Relaxed structures: AgSn2Te3

A uniaxial stress strained AgSn2Te3 along [010]. Positive strain is tensile. The atoms and the rest of the lattice relaxed, so that the only stress is the imposed one.

AgSn2Te3 (Immm), relaxed in rMS-RPBEl (VASP):
{"group": "Immm", "cell": {"a": 4.343, "b": 6.15, "c": 12.932}, "sites": [["Ag", "2a", 0, 0, 0], ["Sn", "4i", 0, 0, 0.3289], ["Te", "2d", 0, 0.5, 0], ["Te", "4j", 0, 0.5, 0.3426]]}

AgSn2Te3 (Immm), relaxed in HSE03 (our DFT code):
{"group": "Immm", "cell": {"a": 4.368, "b": 6.137, "c": 13.023}, "sites": [["Ag", "2a", 0, 0, 0], ["Sn", "4i", 0, 0, 0.3309], ["Te", "2d", 0, 0.5, 0], ["Te", "4j", 0, 0.5, 0.3374]]}

AgSn2Te3 (Immm), relaxed in HSE06 (our DFT code):
{"group": "Immm", "cell": {"a": 4.363, "b": 6.127, "c": 13.017}, "sites": [["Ag", "2a", 0, 0, 0], ["Sn", "4i", 0, 0, 0.331], ["Te", "2d", 0, 0.5, 0], ["Te", "4j", 0, 0.5, 0.337]]}

AgSn2Te3 (Immm), relaxed in LDA (CP2K):
{"group": "Immm", "cell": {"a": 4.29, "b": 6.058, "c": 12.72}, "sites": [["Ag", "2a", 0, 0, 0], ["Sn", "4i", 0, 0, 0.3283], ["Te", "2d", 0, 0.5, 0], ["Te", "4j", 0, 0.5, 0.3433]]}

AgSn2Te3 (Immm), +1% uniaxial strain along [010], relaxed in r2SCAN (our DFT code):
{"group": "Immm", "cell": {"a": 4.356, "b": 6.218, "c": 13.008}, "sites": [["Ag", "2a", 0, 0, 0], ["Sn", "4i", 0, 0, 0.3302], ["Te", "2d", 0, 0.5, 0], ["Te", "4j", 0, 0.5, 0.3395]]}

AgSn2Te3 (Immm), +1% uniaxial strain along [010], relaxed in PBEsol (our DFT code):
{"group": "Immm", "cell": {"a": 4.299, "b": 6.156, "c": 12.772}, "sites": [["Ag", "2a", 0, 0, 0], ["Sn", "4i", 0, 0, 0.3286], ["Te", "2d", 0, 0.5, 0], ["Te", "4j", 0, 0.5, 0.3442]]}

AgSn2Te3 (Immm), +1% uniaxial strain along [010], relaxed in rMS-RPBEl (VASP):
{"group": "Immm", "cell": {"a": 4.334, "b": 6.211, "c": 12.92}, "sites": [["Ag", "2a", 0, 0, 0], ["Sn", "4i", 0, 0, 0.329], ["Te", "2d", 0, 0.5, 0], ["Te", "4j", 0, 0.5, 0.343]]}

AgSn2Te3 (Immm), +1% uniaxial strain along [010], relaxed in HSE03 (our DFT code):
{"group": "Immm", "cell": {"a": 4.357, "b": 6.197, "c": 12.997}, "sites": [["Ag", "2a", 0, 0, 0], ["Sn", "4i", 0, 0, 0.3308], ["Te", "2d", 0, 0.5, 0], ["Te", "4j", 0, 0.5, 0.338]]}

AgSn2Te3 (Immm), +1% uniaxial strain along [010], relaxed in HSE06 (our DFT code):
{"group": "Immm", "cell": {"a": 4.352, "b": 6.187, "c": 12.991}, "sites": [["Ag", "2a", 0, 0, 0], ["Sn", "4i", 0, 0, 0.331], ["Te", "2d", 0, 0.5, 0], ["Te", "4j", 0, 0.5, 0.3377]]}

AgSn2Te3 (Immm), +1% uniaxial strain along [010], relaxed in LDA (CP2K):
{"group": "Immm", "cell": {"a": 4.283, "b": 6.119, "c": 12.705}, "sites": [["Ag", "2a", 0, 0, 0], ["Sn", "4i", 0, 0, 0.3284], ["Te", "2d", 0, 0.5, 0], ["Te", "4j", 0, 0.5, 0.3436]]}

AgSn2Te3 (Immm), +2% uniaxial strain along [010], relaxed in r2SCAN (our DFT code):
{"group": "Immm", "cell": {"a": 4.347, "b": 6.28, "c": 12.987}, "sites": [["Ag", "2a", 0, 0, 0], ["Sn", "4i", 0, 0, 0.3302], ["Te", "2d", 0, 0.5, 0], ["Te", "4j", 0, 0.5, 0.34]]}

AgSn2Te3 (Immm), +2% uniaxial strain along [010], relaxed in PBEsol (our DFT code):
{"group": "Immm", "cell": {"a": 4.292, "b": 6.217, "c": 12.757}, "sites": [["Ag", "2a", 0, 0, 0], ["Sn", "4i", 0, 0, 0.3287], ["Te", "2d", 0, 0.5, 0], ["Te", "4j", 0, 0.5, 0.3446]]}

AgSn2Te3 (Immm), +2% uniaxial strain along [010], relaxed in rMS-RPBEl (VASP):
{"group": "Immm", "cell": {"a": 4.328, "b": 6.273, "c": 12.902}, "sites": [["Ag", "2a", 0, 0, 0], ["Sn", "4i", 0, 0, 0.329], ["Te", "2d", 0, 0.5, 0], ["Te", "4j", 0, 0.5, 0.3434]]}

AgSn2Te3 (Immm), +2% uniaxial strain along [010], relaxed in HSE03 (our DFT code):
{"group": "Immm", "cell": {"a": 4.348, "b": 6.259, "c": 12.969}, "sites": [["Ag", "2a", 0, 0, 0], ["Sn", "4i", 0, 0, 0.3306], ["Te", "2d", 0, 0.5, 0], ["Te", "4j", 0, 0.5, 0.3387]]}

AgSn2Te3 (Immm), +2% uniaxial strain along [010], relaxed in HSE06 (our DFT code):
{"group": "Immm", "cell": {"a": 4.343, "b": 6.248, "c": 12.962}, "sites": [["Ag", "2a", 0, 0, 0], ["Sn", "4i", 0, 0, 0.3308], ["Te", "2d", 0, 0.5, 0], ["Te", "4j", 0, 0.5, 0.3384]]}

AgSn2Te3 (Immm), +2% uniaxial strain along [010], relaxed in LDA (CP2K):
{"group": "Immm", "cell": {"a": 4.277, "b": 6.179, "c": 12.691}, "sites": [["Ag", "2a", 0, 0, 0], ["Sn", "4i", 0, 0, 0.3285], ["Te", "2d", 0, 0.5, 0], ["Te", "4j", 0, 0.5, 0.3439]]}

AgSn2Te3 (Immm), +3% uniaxial strain along [010], relaxed in r2SCAN (our DFT code):
{"group": "Immm", "cell": {"a": 4.338, "b": 6.341, "c": 12.969}, "sites": [["Ag", "2a", 0, 0, 0], ["Sn", "4i", 0, 0, 0.3302], ["Te", "2d", 0, 0.5, 0], ["Te", "4j", 0, 0.5, 0.3405]]}

AgSn2Te3 (Immm), +3% uniaxial strain along [010], relaxed in PBEsol (our DFT code):
{"group": "Immm", "cell": {"a": 4.285, "b": 6.278, "c": 12.741}, "sites": [["Ag", "2a", 0, 0, 0], ["Sn", "4i", 0, 0, 0.3287], ["Te", "2d", 0, 0.5, 0], ["Te", "4j", 0, 0.5, 0.345]]}

AgSn2Te3 (Immm), +3% uniaxial strain along [010], relaxed in rMS-RPBEl (VASP):
{"group": "Immm", "cell": {"a": 4.32, "b": 6.334, "c": 12.89}, "sites": [["Ag", "2a", 0, 0, 0], ["Sn", "4i", 0, 0, 0.329], ["Te", "2d", 0, 0.5, 0], ["Te", "4j", 0, 0.5, 0.3438]]}

AgSn2Te3 (Immm), +3% uniaxial strain along [010], relaxed in HSE03 (our DFT code):
{"group": "Immm", "cell": {"a": 4.341, "b": 6.32, "c": 12.941}, "sites": [["Ag", "2a", 0, 0, 0], ["Sn", "4i", 0, 0, 0.3304], ["Te", "2d", 0, 0.5, 0], ["Te", "4j", 0, 0.5, 0.3393]]}

AgSn2Te3 (Immm), +3% uniaxial strain along [010], relaxed in HSE06 (our DFT code):
{"group": "Immm", "cell": {"a": 4.338, "b": 6.309, "c": 12.93}, "sites": [["Ag", "2a", 0, 0, 0], ["Sn", "4i", 0, 0, 0.3305], ["Te", "2d", 0, 0.5, 0], ["Te", "4j", 0, 0.5, 0.339]]}

AgSn2Te3 (Immm), +3% uniaxial strain along [010], relaxed in LDA (CP2K):
{"group": "Immm", "cell": {"a": 4.27, "b": 6.24, "c": 12.677}, "sites": [["Ag", "2a", 0, 0, 0], ["Sn", "4i", 0, 0, 0.3286], ["Te", "2d", 0, 0.5, 0], ["Te", "4j", 0, 0.5, 0.3443]]}

AgSn2Te3 (Immm), +3% uniaxial strain along [010], other dimensions held, relaxed in r2SCAN (our DFT code):
{"group": "Immm", "cell": {"a": 4.367, "b": 6.341, "c": 13.027}, "sites": [["Ag", "2a", 0, 0, 0], ["Sn", "4i", 0, 0, 0.3302], ["Te", "2d", 0, 0.5, 0], ["Te", "4j", 0, 0.5, 0.3401]]}

AgSn2Te3 (Immm), +3% uniaxial strain along [010], other dimensions held, relaxed in PBEsol (our DFT code):
{"group": "Immm", "cell": {"a": 4.308, "b": 6.278, "c": 12.787}, "sites": [["Ag", "2a", 0, 0, 0], ["Sn", "4i", 0, 0, 0.3287], ["Te", "2d", 0, 0.5, 0], ["Te", "4j", 0, 0.5, 0.3448]]}

AgSn2Te3 (Immm), +3% uniaxial strain along [010], other dimensions held, relaxed in rMS-RPBEl (VASP):
{"group": "Immm", "cell": {"a": 4.344, "b": 6.334, "c": 12.932}, "sites": [["Ag", "2a", 0, 0, 0], ["Sn", "4i", 0, 0, 0.329], ["Te", "2d", 0, 0.5, 0], ["Te", "4j", 0, 0.5, 0.3435]]}

AgSn2Te3 (Immm), +3% uniaxial strain along [010], other dimensions held, relaxed in HSE03 (our DFT code):
{"group": "Immm", "cell": {"a": 4.368, "b": 6.32, "c": 13.024}, "sites": [["Ag", "2a", 0, 0, 0], ["Sn", "4i", 0, 0, 0.3306], ["Te", "2d", 0, 0.5, 0], ["Te", "4j", 0, 0.5, 0.3386]]}

AgSn2Te3 (Immm), +3% uniaxial strain along [010], other dimensions held, relaxed in HSE06 (our DFT code):
{"group": "Immm", "cell": {"a": 4.363, "b": 6.309, "c": 13.019}, "sites": [["Ag", "2a", 0, 0, 0], ["Sn", "4i", 0, 0, 0.3307], ["Te", "2d", 0, 0.5, 0], ["Te", "4j", 0, 0.5, 0.3382]]}

AgSn2Te3 (Immm), +3% uniaxial strain along [010], other dimensions held, relaxed in LDA (CP2K):
{"group": "Immm", "cell": {"a": 4.29, "b": 6.24, "c": 12.72}, "sites": [["Ag", "2a", 0, 0, 0], ["Sn", "4i", 0, 0, 0.3286], ["Te", "2d", 0, 0.5, 0], ["Te", "4j", 0, 0.5, 0.3442]]}
